Orthorhombic TiWRu2 from first principles

TiWRu2 was derived from TiTaRu2 (Cmcm; itself made from TiRu by substitution) by replacing Ta by W.

How was it computed?
The geometry is from r2SCAN (our DFT code, 500 eV cutoff) under symmetry constraints. Values from the hybrid HSE06 (our DFT code), PBEsol (our DFT code) and the machine-learned potential PET-OMat-S follow a separate relaxation.

Computing times, on virtual CPUs of a shared AMD EPYC server
Method | k-points | One run
r2SCAN (our DFT code) | 8×8×9 | 86 s on 1 CPU
r2SCAN (VASP) | 8×8×9 | not given
PBEsol (our DFT code) | 8×8×9 | 50 s on 1 CPU
OFR2 (VASP) | 8×8×9 | not given
r2SCAN+SOC (our DFT code) | 8×8×9 | 1.7 min on 2 CPUs
HSE06 (our DFT code) | 7×7×7 | 54 s on 6 CPUs
HISS (our DFT code) | 7×7×7 | 53 s on 6 CPUs
PET-OMat-S | n/a | under 1 s on 1 CPU
One run is the wall time to compute the 8-atom cell from scratch, at fixed geometry with those k-points, plus any analysis of its bands, orbitals and charges, which differs between methods.

HSE06 tends to make a metal's bands too wide and its moments too large, so a GGA is often nearer to measurement. The density of states is a broadened average over interpolated bands, and can be 20% or more from the value at the Fermi level itself.

Where are the atoms?
The crystal is orthorhombic, Cmcm (No. 63), with a = 6.580 Å, b = 8.445 Å, c = 4.207 Å. Its sites are Ti 4c (0, 0.139, 3/4); Ru 8g (0.228, 0.126, 1/4); W 4c (0, 0.396, 1/4).

What does the calculation predict?
Property | Method and value
Formation energy (eV/atom) | r2SCAN gives −0.314, HSE06 gives −0.398, PBEsol gives −0.277, PET-OMat-S gives −0.279
Volume per atom (Å³) | r2SCAN gives 14.61, HSE06 gives 14.44, PBEsol gives 14.38, PET-OMat-S gives 14.87
Bulk modulus (GPa) | PBEsol gives 274, PET-OMat-S gives 245
Density of states at E_F (states/eV per atom) | r2SCAN gives 0.89, HSE06 gives 0.62, PBEsol gives 0.94
Shear modulus (GPa) | PBEsol gives 92, PET-OMat-S gives 87
Debye temperature from elasticity (K) | PBEsol gives 372, PET-OMat-S gives 364

It has no band gap in r2SCAN, and the states at the Fermi level are mainly Ru d and W d. It has none in HSE06 or HISS either.

What is known of its stability?
At 0 K, PBEsol finds no imaginary vibration at the zone centre, though PET-OMat-S finds it unstable, with imaginary vibration in a supercell of 64 atoms (down to 38i cm⁻¹).